Relaxed structures: GeSiN2O

In GeSiN2O, a fraction x of the Ge atoms was replaced by Hf. Every composition used one cell of 10 atoms with 2 of these sites, and the atoms and the lattice relaxed.

HfGeSi2N4O2 (P1), relaxed in LDA (VASP):
10
Lattice="4.7612 -2.7953 -0.1202 4.7831 2.8294 0.0175 -0.0566 0.121 5.1001" pbc="T T T"
N 2.259 -0.39 0.379
N 7.184 -0.516 0.645
O 4.719 -1.808 0.85
Si 1.542 0.929 1.337
Ge 7.799 1.038 1.352
N 1.857 0.695 2.983
N 7.556 0.937 3.143
Si 1.706 -0.755 3.863
O 4.979 1.487 3.868
Hf 3.106 1.891 4.063

HfSiN2O (Cc), relaxed in LDA (VASP):
{"group": "Cc", "cell": {"a": 9.993, "b": 5.578, "c": 5.309, "beta": 91.35}, "sites": [["Hf", "4a", 0.1785, 0.2163, 0.7981], ["N", "4a", 0.236, 0.0938, 0.1491], ["N", "4a", 0.2721, 0.4559, 0.5306], ["O", "4a", 0.4868, 0.2832, 0.2605], ["Si", "4a", 0.3266, 0.3317, 0.2543]]}
